Crystal record: TaVAl (Imma)

The starting structure is a calculated one from the Alexandria database (agm005691775).

How was it computed?
We optimised the atoms and lattice with plane-wave r2SCAN in our DFT code, keeping the symmetry. For comparison we relaxed it with PBEsol (our DFT code).

Computing times, on virtual CPUs of a shared AMD EPYC server
Method | k-points | One run
r2SCAN (our DFT code) | 10×10×10 | 52 s on 1 CPU
PBEsol (our DFT code) | 10×10×10 | 38 s on 1 CPU
LAK (VASP) | 10×10×10 | not given
HSE06 (our DFT code) | 8×8×8 | 51 s on 4 CPUs
PBEsol+DMFT (w2dynamics) | 8×8×8 | not given
One run is the wall time to compute the 6-atom cell from scratch, at fixed geometry with those k-points, plus any analysis of its bands, orbitals and charges, which differs between methods. DMFT's k-points and times are for primitive cells, which can have fewer atoms, and one run covers its bands and all the iterations of its loop.

The plasma energy is the unscreened one, from the bands' slopes on the Fermi surface, which was sampled on a fine grid of its own, and not on the k-mesh. It is not the plasmon's energy, which is shifted by transitions between bands. Among metals that have been measured, Drude fits to optical data mostly come within 10% of such values for simple and noble metals. They are up to about 40% lower for transition metals and their compounds, and lower still for strongly correlated ones. The mean over directions is a root mean square. Spin-orbit coupling can matter with Ta: in tests on metals with 5d elements, it lowered the plasma energy by 5% typically and 17% at most. The resistivity is only the part that phonons cause in a perfect, ordered crystal, by the Boltzmann equation with harmonic phonons and no thermal expansion. In tests, half of 74 compounds measured 1.1 to 2 times r2SCAN's value, or 1.2 to 2.1 times PBEsol's, in part from their defects. A quarter measured more, carbides often several times as much, and a few about a third less than was computed. Spin-orbit coupling is left out, and can matter with Ta: in tests with Ta, W, Re, Ir and Pt, leaving it out put the resistivity 4 to 36% low. With a mean free path under about 3 nm a real metal's resistivity begins to saturate. That is left out, and may be why PBEsol puts titanium's and vanadium's about 25% high. Vanadium's is 60% high in r2SCAN, which makes its coupling too strong. The mean over directions is the inverse of the mean conductivity, and is near a polycrystal's value.

Where are the atoms?
The crystal is orthorhombic (Imma). Its primitive cell in POSCAR format:
TaVAl
1.0
-2.4858 2.5383 3.6556
2.4858 -2.5383 3.6556
2.4858 2.5383 -3.6556
Al V Ta
2 2 2
Direct
0.5 0 0.5
0 0 0
0 0.5 0
0 0 0.5
0.3761 0.6261 0.75
0.6239 0.3739 0.25

What is known of its stability?
At 0 K, r2SCAN finds no imaginary vibration in a supercell of 48 atoms.

What does the calculation predict?
Formation energy (eV/atom): r2SCAN gives −0.252, PBEsol gives −0.192
Volume per atom (Å³): r2SCAN gives 15.38, PBEsol gives 15.12
Resistivity from phonons at 300 K (mean over directions), in μΩ cm: r2SCAN gives 39.5, PBEsol gives 46.1
Drude plasma energy (mean over directions), in eV: r2SCAN gives 3.81, PBEsol gives 3.84

It has no band gap in r2SCAN, and the states at the Fermi level are mainly V d and Ta d. It has none in HSE06 either. Dynamical mean-field theory (PBEsol+DMFT in w2dynamics; U = 4.9 eV and J = 0.64 eV on V d) describes the paramagnet at 600 K. Such results depend on U and J. The paramagnet is a Fermi liquid. It has a mass enhancement of 1.2 and no large unscreened d moment.